Relaxed structures: Au5AgGa

In Au5AgGa, every Ga atom was replaced by Al, Si or Zn. Each began in the structure of Au5AgGa, and the atoms and the lattice relaxed within its symmetry.

Au5AgAl (P4/mmm), relaxed in PBEsol:
{"group": "P4/mmm", "cell": {"a": 4.09, "c": 7.278}, "sites": [["Ag", "1a", 0, 0, 0], ["Al", "1d", 0.5, 0.5, 0.5], ["Au", "1c", 0.5, 0.5, 0], ["Au", "4i", 0, 0.5, 0.2851]]}

Au5AgZn (P4/mmm), relaxed in PBEsol:
{"group": "P4/mmm", "cell": {"a": 4.036, "c": 7.434}, "sites": [["Ag", "1a", 0, 0, 0], ["Au", "1c", 0.5, 0.5, 0], ["Au", "4i", 0, 0.5, 0.2802], ["Zn", "1d", 0.5, 0.5, 0.5]]}
